Tetragonal GeSnBr4 from first principles

GeSnBr4 was modelled from PbSnF4 (P4/nmm) by replacing F by Br, then replacing Pb by Ge.

The geometry is from rVV10 (our DFT code, 420 eV cutoff) under symmetry constraints. Single-point runs followed with the hybrid HSE06@PBE (GPAW), GLLB-SC (GPAW) and LDA (VASP).

Computing times, on virtual CPUs of a shared Intel Xeon (Granite Rapids) server
Method | k-points | One run
rVV10 (our DFT code) | 4×4×2 | not given
LDA (VASP) | 4×4×2 | not given
GLLB-SC (GPAW) | 4×4×2 | 1.7 min on 2 CPUs
HSE06@PBE (GPAW) | 3×3×1 | 1.8 min on 2 CPUs
One run is the wall time to compute the 12-atom cell from scratch, at fixed geometry with those k-points, plus any analysis of its bands, orbitals and charges, which differs between methods.

An atom moved by 2.6 Å as the cell relaxed, so its bonds may not be those that it was built with. The cell's proportions changed by 30% as it relaxed. A machine-learned potential finds that this structure, once disturbed, distorts and gains at least 107 meV per atom. The formation energy's elemental references include the Br2 molecule. The geometry comes from the rVV10 functional, which tends to make lattice constants too large, by up to about 3%.

The crystal is tetragonal, P4/nmm (No. 129, origin choice 1), with a = 5.552 Å, c = 14.867 Å. Its sites are Br 2c (0, 1/2, 0.2946), 2b (0, 0, 1/2), 4f (0, 0, 0.1189); Sn 2c (0, 1/2, 0.0321); Ge 2c (0, 1/2, 0.4545). Ge has 5 Br at 2.38 to 2.86 Å.

At 0 K, rVV10 finds it unstable, with imaginary vibration at the zone centre (down to 67i cm⁻¹).

Property | Method and value
Band gap (eV) | rVV10 gives 1.37, HSE06@PBE gives 1.96, GLLB-SC gives 2.36, LDA gives 1.26
Formation energy (eV/atom) | rVV10 gives −0.795
Volume per atom (Å³) | rVV10 gives 38.19
Harmonic-mean electron mass (m_e) | rVV10 gives 0.336
Harmonic-mean hole mass (m_e) | rVV10 gives 0.38
Highest TO phonon at Γ (cm⁻¹) | rVV10 gives 275

In rVV10 the gap is direct; the valence edge is mainly Br p and Ge s; the conduction edge is mainly Ge p.